Relaxed structures: C6Cl4O2

Hydrostatic pressure was applied to C6Cl4O2. The atoms and the lattice relaxed at each pressure.

C6Cl4O2 (P21/c), relaxed in r2SCAN+D3(BJ) (our DFT code):
{"group": "P2_1/c", "cell": {"a": 8.515, "b": 5.625, "c": 8.661, "beta": 106.14}, "sites": [["C", "4e", 0.0034, 0.7139, 0.5934], ["C", "4e", 0.1533, 0.099, 0.9935], ["C", "4e", 0.1566, 0.5958, 0.5848], ["Cl", "4e", 0.3248, 0.2303, 0.9709], ["Cl", "4e", 0.3328, 0.7245, 0.6941], ["O", "4e", 0.0059, 0.6003, 0.165]]}

C6Cl4O2 (P21/c), relaxed in HSE06+D3(BJ) (our DFT code):
{"group": "P2_1/c", "cell": {"a": 8.552, "b": 5.702, "c": 8.719, "beta": 106.13}, "sites": [["C", "4e", 0.0031, 0.7096, 0.5929], ["C", "4e", 0.1529, 0.0974, 0.9943], ["C", "4e", 0.1559, 0.5942, 0.5841], ["Cl", "4e", 0.3231, 0.228, 0.9734], ["Cl", "4e", 0.3304, 0.7221, 0.6917], ["O", "4e", 0.0055, 0.6098, 0.165]]}

C6Cl4O2 (P21/c), relaxed in vdW-DF-C09 (SIESTA):
{"group": "P2_1/c", "cell": {"a": 8.286, "b": 5.262, "c": 8.544, "beta": 106.39}, "sites": [["C", "4e", 0.0041, 0.7318, 0.5971], ["C", "4e", 0.1592, 0.1067, 0.9912], ["C", "4e", 0.1633, 0.6045, 0.588], ["Cl", "4e", 0.3369, 0.2428, 0.9634], ["Cl", "4e", 0.3466, 0.7403, 0.7032], ["O", "4e", 0.0071, 0.563, 0.1687]]}

C6Cl4O2 (P21/c), at 1.5 GPa, relaxed in r2SCAN+D3(BJ) (our DFT code):
{"group": "P2_1/c", "cell": {"a": 8.294, "b": 5.356, "c": 8.537, "beta": 106.09}, "sites": [["C", "4e", 0.0036, 0.7234, 0.595], ["C", "4e", 0.1569, 0.1031, 0.9925], ["C", "4e", 0.1604, 0.5994, 0.5867], ["Cl", "4e", 0.3321, 0.2377, 0.9667], ["Cl", "4e", 0.3406, 0.7316, 0.6997], ["O", "4e", 0.0062, 0.58, 0.1659]]}

C6Cl4O2 (P21/c), at 1.5 GPa, relaxed in rVV10 (our DFT code):
{"group": "P2_1/c", "cell": {"a": 8.281, "b": 5.317, "c": 8.597, "beta": 106.23}, "sites": [["C", "4e", 0.0039, 0.7259, 0.5953], ["C", "4e", 0.1579, 0.1045, 0.9923], ["C", "4e", 0.1616, 0.6002, 0.5871], ["Cl", "4e", 0.3351, 0.2407, 0.966], ["Cl", "4e", 0.3444, 0.7336, 0.7015], ["O", "4e", 0.0069, 0.5736, 0.1664]]}

C6Cl4O2 (P21/c), at 1.5 GPa, relaxed in r2SCAN+rVV10 (our DFT code):
{"group": "P2_1/c", "cell": {"a": 8.273, "b": 5.327, "c": 8.501, "beta": 106.1}, "sites": [["C", "4e", 0.0039, 0.7247, 0.5953], ["C", "4e", 0.1571, 0.1038, 0.9922], ["C", "4e", 0.1608, 0.5998, 0.5869], ["Cl", "4e", 0.3326, 0.239, 0.9656], ["Cl", "4e", 0.3417, 0.7325, 0.7004], ["O", "4e", 0.0067, 0.577, 0.1662]]}

C6Cl4O2 (P21/c), at 1.5 GPa, relaxed in HSE06+D3(BJ) (our DFT code):
{"group": "P2_1/c", "cell": {"a": 8.305, "b": 5.413, "c": 8.536, "beta": 106.03}, "sites": [["C", "4e", 0.0033, 0.7199, 0.5948], ["C", "4e", 0.1569, 0.1017, 0.9931], ["C", "4e", 0.1601, 0.5981, 0.5864], ["Cl", "4e", 0.3314, 0.236, 0.9686], ["Cl", "4e", 0.3392, 0.7299, 0.6981], ["O", "4e", 0.0058, 0.5876, 0.1661]]}

C6Cl4O2 (P21/c), at 1.5 GPa, relaxed in vdW-DF-C09 (SIESTA):
{"group": "P2_1/c", "cell": {"a": 8.183, "b": 5.108, "c": 8.47, "beta": 106.6}, "sites": [["C", "4e", 0.0051, 0.7376, 0.5985], ["C", "4e", 0.1605, 0.1098, 0.9903], ["C", "4e", 0.1655, 0.6063, 0.589], ["Cl", "4e", 0.3393, 0.2485, 0.9604], ["Cl", "4e", 0.3514, 0.744, 0.7063], ["O", "4e", 0.0089, 0.55, 0.1697]]}

C6Cl4O2 (P21/c), at 3 GPa, relaxed in r2SCAN+D3(BJ) (our DFT code):
{"group": "P2_1/c", "cell": {"a": 8.173, "b": 5.207, "c": 8.444, "beta": 106.06}, "sites": [["C", "4e", 0.0037, 0.729, 0.596], ["C", "4e", 0.1588, 0.1056, 0.992], ["C", "4e", 0.1624, 0.6016, 0.5879], ["Cl", "4e", 0.336, 0.2422, 0.9642], ["Cl", "4e", 0.3448, 0.7362, 0.703], ["O", "4e", 0.0064, 0.5676, 0.1666]]}

C6Cl4O2 (P21/c), at 3 GPa, relaxed in rVV10 (our DFT code):
{"group": "P2_1/c", "cell": {"a": 8.177, "b": 5.182, "c": 8.51, "beta": 106.28}, "sites": [["C", "4e", 0.0042, 0.7309, 0.5963], ["C", "4e", 0.1594, 0.1066, 0.9916], ["C", "4e", 0.1635, 0.6024, 0.588], ["Cl", "4e", 0.3382, 0.2446, 0.9633], ["Cl", "4e", 0.3481, 0.738, 0.7043], ["O", "4e", 0.0073, 0.5623, 0.1671]]}

C6Cl4O2 (P21/c), at 3 GPa, relaxed in r2SCAN+rVV10 (our DFT code):
{"group": "P2_1/c", "cell": {"a": 8.162, "b": 5.183, "c": 8.42, "beta": 106.15}, "sites": [["C", "4e", 0.0042, 0.7301, 0.5963], ["C", "4e", 0.1588, 0.1062, 0.9916], ["C", "4e", 0.1628, 0.6019, 0.5879], ["Cl", "4e", 0.3359, 0.2433, 0.963], ["Cl", "4e", 0.3458, 0.7369, 0.7035], ["O", "4e", 0.0072, 0.5652, 0.167]]}

C6Cl4O2 (P21/c), at 3 GPa, relaxed in HSE06+D3(BJ) (our DFT code):
{"group": "P2_1/c", "cell": {"a": 8.175, "b": 5.247, "c": 8.429, "beta": 105.97}, "sites": [["C", "4e", 0.0034, 0.726, 0.5959], ["C", "4e", 0.159, 0.1042, 0.9924], ["C", "4e", 0.1623, 0.6005, 0.5877], ["Cl", "4e", 0.3357, 0.2407, 0.9657], ["Cl", "4e", 0.3435, 0.7349, 0.702], ["O", "4e", 0.0058, 0.5742, 0.1667]]}

C6Cl4O2 (P21/c), at 3 GPa, relaxed in vdW-DF-C09 (SIESTA):
{"group": "P2_1/c", "cell": {"a": 8.111, "b": 4.998, "c": 8.415, "beta": 106.81}, "sites": [["C", "4e", 0.0059, 0.7419, 0.5995], ["C", "4e", 0.1614, 0.1118, 0.9894], ["C", "4e", 0.1671, 0.608, 0.5896], ["Cl", "4e", 0.3409, 0.2479, 0.4577], ["Cl", "4e", 0.3547, 0.7477, 0.7081], ["O", "4e", 0.0104, 0.54, 0.1704]]}

C6Cl4O2 (P21/c), at 4.5 GPa, relaxed in r2SCAN+D3(BJ) (our DFT code):
{"group": "P2_1/c", "cell": {"a": 8.091, "b": 5.102, "c": 8.369, "beta": 106.13}, "sites": [["C", "4e", 0.0041, 0.7331, 0.5968], ["C", "4e", 0.16, 0.1075, 0.9914], ["C", "4e", 0.1639, 0.6033, 0.5886], ["Cl", "4e", 0.3383, 0.2456, 0.962], ["Cl", "4e", 0.3479, 0.7396, 0.7053], ["O", "4e", 0.0071, 0.5585, 0.1673]]}

C6Cl4O2 (P21/c), at 4.5 GPa, relaxed in rVV10 (our DFT code):
{"group": "P2_1/c", "cell": {"a": 8.099, "b": 5.081, "c": 8.444, "beta": 106.29}, "sites": [["C", "4e", 0.0043, 0.7348, 0.597], ["C", "4e", 0.1606, 0.1083, 0.9912], ["C", "4e", 0.1647, 0.604, 0.5887], ["Cl", "4e", 0.3405, 0.2476, 0.9614], ["Cl", "4e", 0.3505, 0.7416, 0.7065], ["O", "4e", 0.0075, 0.5535, 0.1676]]}

C6Cl4O2 (P21/c), at 4.5 GPa, relaxed in r2SCAN+rVV10 (our DFT code):
{"group": "P2_1/c", "cell": {"a": 8.08, "b": 5.078, "c": 8.357, "beta": 106.2}, "sites": [["C", "4e", 0.0044, 0.7341, 0.5971], ["C", "4e", 0.16, 0.108, 0.9912], ["C", "4e", 0.1642, 0.6036, 0.5887], ["Cl", "4e", 0.3383, 0.2466, 0.9612], ["Cl", "4e", 0.3487, 0.7404, 0.7057], ["O", "4e", 0.0076, 0.5562, 0.1676]]}

C6Cl4O2 (P21/c), at 4.5 GPa, relaxed in HSE06+D3(BJ) (our DFT code):
{"group": "P2_1/c", "cell": {"a": 8.082, "b": 5.136, "c": 8.338, "beta": 105.88}, "sites": [["C", "4e", 0.0032, 0.7305, 0.5967], ["C", "4e", 0.1606, 0.1059, 0.992], ["C", "4e", 0.1636, 0.6026, 0.5886], ["Cl", "4e", 0.3388, 0.2438, 0.9638], ["Cl", "4e", 0.3462, 0.7389, 0.7049], ["O", "4e", 0.0054, 0.5644, 0.1671]]}

C6Cl4O2 (P21/c), at 4.5 GPa, relaxed in vdW-DF-C09 (SIESTA):
{"group": "P2_1/c", "cell": {"a": 8.053, "b": 4.921, "c": 8.351, "beta": 106.93}, "sites": [["C", "4e", 0.0065, 0.745, 0.6003], ["C", "4e", 0.1621, 0.1134, 0.9889], ["C", "4e", 0.1683, 0.6092, 0.5901], ["Cl", "4e", 0.3422, 0.2452, 0.4558], ["Cl", "4e", 0.3571, 0.7493, 0.2096], ["O", "4e", 0.0115, 0.5325, 0.171]]}
